Relaxed structures: Ag3O

In Ag3O, a fraction x of the Ag atoms was replaced by Cu. Every composition used one cell of 8 atoms with 6 of these sites, and the atoms and the lattice relaxed.

Ag3O (P-31m), relaxed in HSE12 (our DFT code):
{"group": "P-31m", "cell": {"a": 5.383, "c": 4.947}, "sites": [["Ag", "6k", 0, 0.31, 0.274], ["O", "2c", "1/3", "2/3", 0]]}

Ag3O (P-31m), relaxed in optB88-vdW (SIESTA):
{"group": "P-31m", "cell": {"a": 5.38, "c": 5.027}, "sites": [["Ag", "6k", 0, 0.3123, 0.2776], ["O", "2c", "1/3", "2/3", 0]]}

CuAg2O (C2/m), relaxed in HSE12 (our DFT code):
{"group": "C2/m", "cell": {"a": 5.058, "b": 9.328, "c": 4.779, "beta": 96.4}, "sites": [["Ag", "8j", 0.1575, 0.1507, 0.2819], ["Cu", "4i", 0.1861, 0.5, 0.2524], ["O", "4g", 0, 0.3479, 0]]}

Cu3Ag3O2 (P1), relaxed in HSE12 (our DFT code):
8
Lattice="5.134 0.1009 -0.0257 -2.4796 4.3942 0.2105 -0.0248 0.2278 4.6741" pbc="T T T"
O 2.633 1.508 0.144
O -0.156 3.006 0.244
Cu 1.601 0.097 1.234
Cu -0.748 1.425 1.254
Ag 1.938 3.225 1.411
Ag 3.502 0.232 3.311
Ag 0.793 1.511 3.388
Cu -1.674 3.163 3.591

Cu3Ag3O2 (P1), relaxed in optB88-vdW (SIESTA):
8
Lattice="5.1056 0.1419 -0.0221 -2.4294 4.3557 0.2694 -0.0198 0.2853 4.779" pbc="T T T"
O 2.673 1.511 0.172
O -0.195 3.038 0.314
Cu 1.594 0.151 1.308
Cu -0.712 1.435 1.334
Ag 1.948 3.236 1.467
Ag 0.8 1.565 3.491
Cu -1.617 3.139 3.632
Ag 1.047 4.63 3.63

Cu3O (P-31m), relaxed in HSE12 (our DFT code):
{"group": "P-31m", "cell": {"a": 4.829, "c": 4.362}, "sites": [["Cu", "6k", 0, 0.3086, 0.2748], ["O", "2c", "1/3", "2/3", 0]]}

Cu3O (P-31m), relaxed in optB88-vdW (SIESTA):
{"group": "P-31m", "cell": {"a": 4.792, "c": 4.466}, "sites": [["Cu", "6k", 0, 0.3106, 0.282], ["O", "2c", "1/3", "2/3", 0]]}
